Relaxed structures: Li3Mn2Zn3

In Li3Mn2Zn3, every Mn atom was replaced by Ti, Cr or Cu. Each began in the structure of Li3Mn2Zn3, and the atoms and the lattice relaxed within its symmetry.

Li3Ti2Zn3 (P4mm), held on the lattice of Li3Mn2Zn3, spin-polarized, relaxed in PBE (VASP):
{"group": "P4mm", "cell": {"a": 4.132, "c": 7.118}, "sites": [["Li", "1b", 0.5, 0.5, 0.9827], ["Li", "2c", 0, 0.5, 0.2563], ["Ti", "1a", 0, 0, 0.5191], ["Ti", "1a", 0, 0, 0.9808], ["Zn", "1b", 0.5, 0.5, 0.5027], ["Zn", "2c", 0, 0.5, 0.7512]]}
